Tetragonal YbFeIn5 from first principles

YbFeIn5 was derived from YbCoIn5 (P4/mmm) by replacing Co by Fe.

VASP relaxed the cell in PBEsol, with PBE PAW potentials (Fe, In_d, Yb_2), a 500 eV cutoff, Gaussian smearing of 0.1 eV. A copy was also relaxed with the machine-learned potential MACE-MPA-0 and r2SCAN (VASP).

Computing times, on virtual CPUs of a shared Intel Xeon server
Method | k-points | One run
PBEsol (VASP) | 9×9×5 | 2.7 min on 4 CPUs
r2SCAN (VASP) | 9×9×5 | 4 min on 16 CPUs
SCAN+rVV10 (VASP) | 9×9×5 | 15 min on 6 CPUs
MACE-MPA-0 | n/a | under 1 s on 1 CPU
One run is the wall time to compute the 7-atom cell from scratch, at fixed geometry with those k-points, plus any analysis of its bands, orbitals and charges, which differs between methods.

PBEsol: The 4f electrons are frozen in the core as in Yb2+, so there are no 4f levels or moments. r2SCAN: The 4f electrons are frozen in the core as in Yb2+, so there are no 4f levels or moments. PBEsol (VASP): With the Yb_2 pseudopotential, volumes can be far from those in all-electron runs with the same functional: YbO's is 5% smaller and YbF2's over 10% smaller, while YbS's is 4% larger. r2SCAN (VASP): With the Yb_2 pseudopotential, volumes can be far from those in all-electron runs with the same functional: YbO's is 5% smaller and YbF2's over 10% smaller, while YbS's is 4% larger. The density of states is a broadened average over interpolated bands, and can be 20% or more from the value at the Fermi level itself. Bulk YbFeIn5 was computed with parallel spins. At its relaxed geometry under PBEsol, one antiparallel start ends about 95 meV per magnetic atom lower, so the moment, gap and stability given are not the ground state's.

data_YbFeIn5
_symmetry_space_group_name_H-M 'P4/mmm'
_symmetry_Int_Tables_number 123
_cell_length_a 4.537
_cell_length_b 4.537
_cell_length_c 7.399
_cell_angle_alpha 90
_cell_angle_beta 90
_cell_angle_gamma 90
loop_
_atom_site_label
_atom_site_fract_x
_atom_site_fract_y
_atom_site_fract_z
Fe1 0 0 0.5
In1 0.5 0.5 0
In2 0 0.5 0.3028
Yb1 0 0 0

At 0 K, MACE-MPA-0 finds no imaginary vibration in a supercell of 56 atoms.

Formation energy (eV/atom): PBEsol gives −0.199, MACE-MPA-0 gives −0.135
Spin moment per atom (μB): PBEsol gives 0.21, r2SCAN gives 0.33
Volume per atom (Å³): PBEsol gives 21.76, MACE-MPA-0 gives 23.28
Bulk modulus (GPa): MACE-MPA-0 gives 54
Density of states at E_F (states/eV per atom): PBEsol gives 0.74, r2SCAN gives 0.47

It has no band gap in PBEsol, and the states at the Fermi level are mainly Fe d. In ABINIT, PBEsol gives a density of states at E_F of 0.85 states/eV per atom.